Relaxed structures: HfGaS

One point defect at a time was put into HfGaS: Ga-on-S antisite; Ga vacancy; Hf vacancy. The perfect cell has 24 atoms. Its lattice was held, and the atoms relaxed.

HfGaS (P4/nmm), relaxed in PBEsol (GPAW):
{"group": "P4/nmm", "origin": 2, "cell": {"a": 3.541, "c": 8.157}, "sites": [["Ga", "2a", 0.25, 0.75, 0], ["Hf", "2c", 0.25, 0.25, 0.285], ["S", "2c", 0.25, 0.25, 0.616]]}

A neutral Ga-on-S antisite in HfGaS (P4/nmm), 24-atom cell, relaxed in r2SCAN (our DFT code):
{"group": "I4mm", "cell": {"a": 7.119, "c": 16.463}, "sites": [["Ga", "2a", 0, 0, 0.3846], ["Ga", "8d", 0, 0.2499, 0.9951], ["Ga", "8d", 0, 0.2544, 0.5014], ["Hf", "2a", 0, 0, 0.1329], ["Hf", "2a", 0, 0, 0.638], ["Hf", "4b", 0, 0.5, 0.138], ["Hf", "8c", 0.2392, 0.2392, 0.8547], ["S", "2a", 0, 0, 0.8022], ["S", "4b", 0, 0.5, 0.3049], ["S", "8c", 0.2442, 0.2442, 0.188]]}

A neutral Ga-on-S antisite in HfGaS (P4/nmm), 24-atom cell, relaxed in PBEsol (GPAW):
{"group": "I4mm", "cell": {"a": 7.083, "c": 16.313}, "sites": [["Ga", "2a", 0, 0, 0.3792], ["Ga", "8d", 0, 0.2494, 0.9958], ["Ga", "8d", 0, 0.2543, 0.5011], ["Hf", "2a", 0, 0, 0.1366], ["Hf", "2a", 0, 0, 0.6391], ["Hf", "4b", 0, 0.5, 0.1394], ["Hf", "8c", 0.2384, 0.2384, 0.8536], ["S", "2a", 0, 0, 0.8017], ["S", "4b", 0, 0.5, 0.3047], ["S", "8c", 0.2457, 0.2457, 0.1883]]}

A neutral Ga vacancy in HfGaS (P4/nmm), 24-atom cell, relaxed in r2SCAN (our DFT code):
{"group": "I-4m2", "cell": {"a": 7.119, "c": 16.463}, "sites": [["Ga", "2a", 0, 0, 0], ["Ga", "4f", 0, 0.5, 0.0004], ["Ga", "8g", 0.2358, 0.2358, 0.5], ["Hf", "8i", 0, 0.2515, 0.8603], ["Hf", "8i", 0, 0.2593, 0.3575], ["S", "8i", 0, 0.2472, 0.6896], ["S", "8i", 0, 0.2483, 0.1911]]}

A neutral Ga vacancy in HfGaS (P4/nmm), 24-atom cell, relaxed in PBEsol (GPAW):
{"group": "I-4m2", "cell": {"a": 7.083, "c": 16.313}, "sites": [["Ga", "2b", 0, 0, 0.5], ["Ga", "4f", 0, 0.5, 0.5009], ["Ga", "8g", 0.2316, 0.2316, 0], ["Hf", "8i", 0, 0.2517, 0.3592], ["Hf", "8i", 0, 0.2573, 0.8559], ["S", "8i", 0, 0.2478, 0.1907], ["S", "8i", 0, 0.248, 0.6912]]}

A neutral Hf vacancy in HfGaS (P4/nmm), 24-atom cell, relaxed in r2SCAN (our DFT code):
23
Lattice="0 7.1192 0 -7.1192 0 0 3.5596 3.5596 8.2313" pbc="T T T"
Ga -1.788 1.756 0.063
Ga -3.592 3.559 0.062
Ga 0.016 3.559 0.062
Ga -1.788 5.362 0.063
Hf -5.348 3.559 2.371
Hf -1.788 3.559 2.397
Hf -1.788 7.119 2.37
S -3.553 1.794 3.124
S -0.023 1.794 3.124
S -3.553 5.324 3.124
S -0.023 5.324 3.124
S -1.788 3.559 5.143
S 1.771 3.559 5.059
S -1.788 7.119 5.059
S 1.771 7.119 5.238
Hf -3.584 5.355 5.837
Hf 0.008 5.355 5.837
Hf -3.584 8.882 5.837
Hf 0.008 8.882 5.837
Ga -3.583 3.559 8.166
Ga 0.007 3.559 8.166
Ga -1.788 5.352 8.17
Ga -1.788 8.885 8.17

A neutral Hf vacancy in HfGaS (P4/nmm), 24-atom cell, relaxed in PBEsol (GPAW):
23
Lattice="0 7.0829 0 -7.0829 0 0 3.5415 3.5415 8.1566" pbc="T T T"
Ga -1.779 1.749 0.064
Ga -3.571 3.541 0.063
Ga 0.013 3.541 0.063
Ga -1.779 5.333 0.064
Hf -5.32 3.541 2.362
Hf -1.779 3.541 2.387
Hf -1.779 7.082 2.362
S -3.546 1.774 3.089
S -0.012 1.774 3.089
S -3.546 5.308 3.089
S -0.012 5.308 3.089
S 1.762 3.541 5.009
S -1.779 7.082 5.009
S -1.779 3.541 5.088
S 1.762 7.082 5.217
Hf -3.564 5.326 5.772
Hf 0.006 5.326 5.772
Hf -3.564 8.839 5.772
Hf 0.006 8.839 5.772
Ga -3.559 3.541 8.1
Ga 0.001 3.541 8.1
Ga -1.779 5.321 8.101
Ga -1.779 8.844 8.101
